Computed properties of MnCo5 (Cmmm)

The starting structure is a calculated one from the Alexandria database (agm002376868).

We optimised the atoms and lattice with plane-wave PBEsol in VASP, keeping the symmetry. We then ran r2SCAN (VASP) and mBEEF (VASP) on the result. For comparison we relaxed it with the machine-learned potential PET-OMat-S.

Computing times, on virtual CPUs of a shared Intel Xeon server
Method | k-points | One run
PBEsol (VASP) | 11×11×11 | not given
r2SCAN (VASP) | 11×11×11 | not given
mBEEF (VASP) | 11×11×11 | not given
PET-OMat-S | n/a | under 1 s on 1 CPU
PBEsol+DMFT (w2dynamics) | 12×12×12 | 12 min on 16 CPUs
One run is the wall time to compute the 6-atom cell from scratch, at fixed geometry with those k-points, plus any analysis of its bands, orbitals and charges, which differs between methods. DMFT's k-points and times are for primitive cells, which can have fewer atoms, and one run covers its bands and all the iterations of its loop.

The formation energy's elemental references include antiferromagnetic fcc Mn. mBEEF is a meta-GGA that was fitted to molecules, solids and adsorption together. The density of states is a broadened average over interpolated bands, and can be 20% or more from the value at the Fermi level itself. Bulk MnCo5 was computed with parallel spins. At its relaxed geometry under PBEsol, the lower of two antiparallel starts ends within 15 meV per magnetic atom, so the true order is left open.

The crystal is orthorhombic, Cmmm (No. 65), with a = 3.466 Å, b = 10.535 Å, c = 3.454 Å. Its sites are Mn 2a (0, 0, 0); Co 2c (0, 1/2, 1/2), 4i (0, 0.3284, 0), 4j (0, 0.1697, 1/2).

Property | Method and value
Formation energy (eV/atom) | PBEsol gives 0.071, PET-OMat-S gives 0.046
Spin moment per atom (μB) | PBEsol gives 1.58, r2SCAN gives 1.99, mBEEF gives 2.00
Volume per atom (Å³) | PBEsol gives 10.51, PET-OMat-S gives 11.16
Bulk modulus (GPa) | PET-OMat-S gives 119
Density of states at E_F (states/eV per atom) | PBEsol gives 1.51, r2SCAN gives 0.65, mBEEF gives 0.62

It has no band gap in PBEsol, and the states at the Fermi level are mainly Co d and Mn d. Dynamical mean-field theory (PBEsol+DMFT in w2dynamics; U = 7.3 eV and J = 0.88 eV on Co d; U = 6 eV and J = 0.76 eV on Mn d) describes the paramagnet at 600 K. Such results depend on U and J. The paramagnet is a metal whose carriers scatter off the localised d electrons of Mn, so no mass enhancement is given. It has unscreened d moments of up to 2.3 μB.

At 0 K, PET-OMat-S finds no imaginary vibration in a supercell of 48 atoms. In PBEsol it is unstable against its elements.